Crystal record: TaNb3O8 (P2/m)

This crystal was derived from TaNb3S8 (P2/m; itself made from NbS2 by substitution) by replacing S by O.

VASP relaxed the cell in PBE+D3(BJ), with PBE PAW potentials (O, Nb_sv, Ta_pv), a 520 eV cutoff, Gaussian smearing of 0.1 eV.

Computing times, on virtual CPUs of a shared server
Method | k-points | One run
PBE+D3(BJ) (VASP) | 6×11×3 | 2.7 min on 6 CPUs
One run is the wall time to compute the 12-atom cell from scratch, at fixed geometry with those k-points, plus any analysis of its bands, orbitals and charges, which differs between methods.

The cell's proportions changed by 26% as it relaxed. A machine-learned potential finds that this structure, once disturbed, distorts and gains at least 144 meV per atom. The density of states is a broadened average over interpolated bands, and can be 20% or more from the value at the Fermi level itself.

The crystal is monoclinic (P2/m). Its primitive cell in extended XYZ format, in Å:
12
Lattice="5.451 0 -0.0621 0 2.9788 0 -1.9536 0 8.998" pbc="T T T"
O 0.005 0 3.409
O 1.706 0 1.076
O 1.792 0 7.86
O 3.493 0 5.527
O -1.03 1.489 7.921
O 0.758 1.489 5.568
O 2.739 1.489 3.368
O 4.527 1.489 1.015
Nb 1.749 0 4.468
Nb -0.977 1.489 4.499
Nb 2.725 1.489 -0.031
Ta 0 0 0

Method | Formation energy (eV/atom) | Volume per atom (Å³) | Density of states within 0.4 eV of E_F (states/eV per atom)
PBE+D3(BJ) | −2.299 | 12.15 | 0.61

It has no band gap in PBE+D3(BJ), and the states at the Fermi level are mainly Nb d and O p.